Relaxed structures: CaSrSn2O6

Hydrostatic pressure was applied to CaSrSn2O6. The atoms and the lattice relaxed at each pressure.

CaSrSn2O6 (P4/mmm), at 4 GPa, relaxed in PBEsol (VASP):
{"group": "P4/mmm", "cell": {"a": 5.674, "c": 4.01}, "sites": [["Ca", "1a", 0, 0, 0], ["O", "2f", 0, 0.5, 0], ["O", "4k", 0.2473, 0.2473, 0.5], ["Sn", "2e", 0, 0.5, 0.5], ["Sr", "1c", 0.5, 0.5, 0]]}

CaSrSn2O6 (P4/mmm), at 8 GPa, relaxed in PBEsol (VASP):
{"group": "P4/mmm", "cell": {"a": 5.634, "c": 3.982}, "sites": [["Ca", "1a", 0, 0, 0], ["O", "2f", 0, 0.5, 0], ["O", "4k", 0.2471, 0.2471, 0.5], ["Sn", "2e", 0, 0.5, 0.5], ["Sr", "1c", 0.5, 0.5, 0]]}

CaSrSn2O6 (P4/mmm), at 12 GPa, relaxed in PBEsol (VASP):
{"group": "P4/mmm", "cell": {"a": 5.597, "c": 3.956}, "sites": [["Ca", "1a", 0, 0, 0], ["O", "2f", 0, 0.5, 0], ["O", "4k", 0.247, 0.247, 0.5], ["Sn", "2e", 0, 0.5, 0.5], ["Sr", "1c", 0.5, 0.5, 0]]}
